Relaxed structures: Ta2WTiC4

The outermost plane of Ti on both faces of a (100) film of Ta2WTiC4 was replaced by V, Zr or Hf. The film has 32 atoms in its cell. They relaxed, at the in-plane lattice that an earlier step gave it.

A (100) film of Ta2WTiC4, about 9 Å thick, relaxed in PBEsol:
32
Lattice="8.7374 0 0 0 4.3823 0 0 0 19.5701" pbc="T T F"
C 2.202 2.191 6.404
C 4.392 0 6.456
C 8.715 0 6.474
C 6.531 2.191 6.459
Ta 2.196 0 6.617
Ti 6.542 0 6.621
Ta 8.726 2.191 6.605
W 4.383 2.191 6.677
C 2.18 0 8.643
C 0.031 2.191 8.628
C 4.342 2.191 8.646
Ta 4.398 0 8.75
C 6.555 0 8.679
Ti 2.175 2.191 8.745
W 8.702 0 8.762
Ta 6.568 2.191 8.761
Ta 2.199 0 10.809
Ti 6.544 0 10.825
Ta 0.029 2.191 10.82
W 4.333 2.191 10.808
C 4.4 0 10.942
C 8.711 0 10.924
C 2.186 2.191 10.891
C 6.549 2.191 10.927
W 0.014 0 12.893
Ti 2.173 2.191 12.95
Ta 4.357 0 12.965
Ta 6.565 2.191 12.953
C 2.162 0 13.111
C 0.023 2.191 13.114
C 4.346 2.191 13.096
C 6.571 0 13.166

A (100) film of Ta2WTiC4, about 9 Å thick, with V for the outermost Ti, relaxed in PBEsol:
32
Lattice="8.7374 0 0 0 4.3823 0 0 0 19.7619" pbc="T T F"
C 4.423 0 6.55
C 2.203 2.191 6.531
C 8.694 0 6.584
C 6.528 2.191 6.553
Ta 2.206 0 6.709
Ta 8.699 2.191 6.702
V 6.533 0 6.822
W 4.412 2.191 6.778
C 2.18 0 8.737
C 0.023 2.191 8.724
C 4.344 2.191 8.747
Ta 4.385 0 8.847
C 6.556 0 8.778
W 8.715 0 8.849
Ta 6.567 2.191 8.846
Ti 2.169 2.191 8.85
Ta 2.198 0 10.916
Ti 6.538 0 10.912
Ta 0.017 2.191 10.915
W 4.346 2.191 10.913
C 4.391 0 11.038
C 8.712 0 11.015
C 2.187 2.191 10.984
C 6.549 2.191 11.025
V 2.164 2.191 12.94
W 0.043 0 12.984
Ta 4.33 0 13.06
Ta 6.575 2.191 13.053
C 2.159 0 13.209
C 6.572 0 13.231
C 0.054 2.191 13.212
C 4.326 2.191 13.178

A (100) film of Ta2WTiC4, about 9 Å thick, with Zr for the outermost Ti, relaxed in PBEsol:
32
Lattice="8.7374 0 0 0 4.3823 0 0 0 19.7619" pbc="T T F"
C 0.041 0 6.528
C 4.322 0 6.534
Zr 6.539 0 6.539
C 2.206 2.191 6.508
C 6.537 2.191 6.526
Ta 2.191 0 6.734
Ta 0.043 2.191 6.702
W 4.327 2.191 6.775
C 0.037 2.191 8.723
C 4.338 2.191 8.742
C 2.179 0 8.76
Ta 4.4 0 8.849
C 6.556 0 8.754
Ta 6.569 2.191 8.839
W 8.7 0 8.867
Ti 2.179 2.191 8.855
Ta 2.2 0 10.923
Ti 6.548 0 10.906
Ta 0.031 2.191 10.913
W 4.331 2.191 10.894
C 4.406 0 11.038
C 8.707 0 11.02
C 2.187 2.191 11.008
C 6.547 2.191 11.002
W 8.696 0 12.987
Ta 6.559 2.191 13.028
Ta 4.411 0 13.06
C 2.168 0 13.236
Zr 2.17 2.191 13.223
C 4.409 2.191 13.234
C 8.69 2.191 13.228
C 6.574 0 13.254

A (100) film of Ta2WTiC4, about 9 Å thick, with Hf for the outermost Ti, relaxed in PBEsol:
32
Lattice="8.7374 0 0 0 4.3823 0 0 0 19.7619" pbc="T T F"
C 0.029 0 6.537
C 4.333 0 6.533
C 2.204 2.191 6.503
C 6.537 2.191 6.51
Hf 6.54 0 6.576
Ta 2.191 0 6.73
Ta 0.032 2.191 6.699
W 4.336 2.191 6.77
C 0.037 2.191 8.721
C 4.339 2.191 8.738
C 2.179 0 8.756
C 6.556 0 8.756
Ta 6.57 2.191 8.849
Ta 4.396 0 8.851
W 8.706 0 8.87
Ti 2.177 2.191 8.852
Ta 2.201 0 10.913
Ti 6.546 0 10.91
Ta 0.027 2.191 10.911
W 4.337 2.191 10.891
C 4.405 0 11.041
C 8.708 0 11.024
C 2.187 2.191 11.006
C 6.548 2.191 11.006
W 8.705 0 12.991
Ta 6.56 2.191 13.032
Ta 4.401 0 13.063
Hf 2.172 2.191 13.186
C 4.397 2.191 13.225
C 8.702 2.191 13.229
C 2.168 0 13.252
C 6.573 0 13.259
